Ag4IrCu3 (C2/m)

Ag4IrCu3 was built from Pt5Cu3 (R-3m) by replacing 80% of the Pt by Ag in an ordered pattern, then replacing Pt by Ir.

r2SCAN: meta-GGA DFT (VASP), gave the structure
PBEsol: plane-wave DFT (Quantum ESPRESSO), relaxed for itself
SevenNet-0: machine-learned potential, relaxed for itself

Computing times, on virtual CPUs of a shared Intel Xeon server
Method | k-points | One run
r2SCAN (VASP) | 9×9×9 | not given
r2SCAN (GPAW) | 9×9×9 | 8.5 min on 8 CPUs
PBEsol (Quantum ESPRESSO) | 9×9×9 | not given
SevenNet-0 | n/a | under 1 s on 1 CPU
One run is the wall time to compute the 8-atom cell from scratch, at fixed geometry with those k-points, plus any analysis of its bands, orbitals and charges, which differs between methods.

The density of states is a broadened average over interpolated bands, and can be 20% or more from the value at the Fermi level itself.

data_Ag4IrCu3
_symmetry_space_group_name_H-M 'C2/m'
_symmetry_Int_Tables_number 12
_cell_length_a 9.282
_cell_length_b 5.601
_cell_length_c 5.546
_cell_angle_alpha 90
_cell_angle_beta 124.49
_cell_angle_gamma 90
loop_
_atom_site_label
_atom_site_fract_x
_atom_site_fract_y
_atom_site_fract_z
Cu1 0.25 0.25 0.5
Cu2 0 0.5 0
Ag1 0 0 0
Ag2 0 0.5 0.5
Ag3 0.25 0.25 0
Ir1 0 0 0.5

Property | Method and value
Formation energy (eV/atom) | r2SCAN gives 0.227, PBEsol gives 0.226, SevenNet-0 gives 0.221
Volume per atom (Å³) | r2SCAN gives 14.85, PBEsol gives 14.44, SevenNet-0 gives 15.52
Bulk modulus (GPa) | SevenNet-0 gives 117
Density of states at E_F (states/eV per atom) | r2SCAN gives 0.38, PBEsol gives 0.41

It has no band gap in r2SCAN.

At 0 K, SevenNet-0 finds a vibration that is very soft or unstable. In r2SCAN it is unstable against its elements.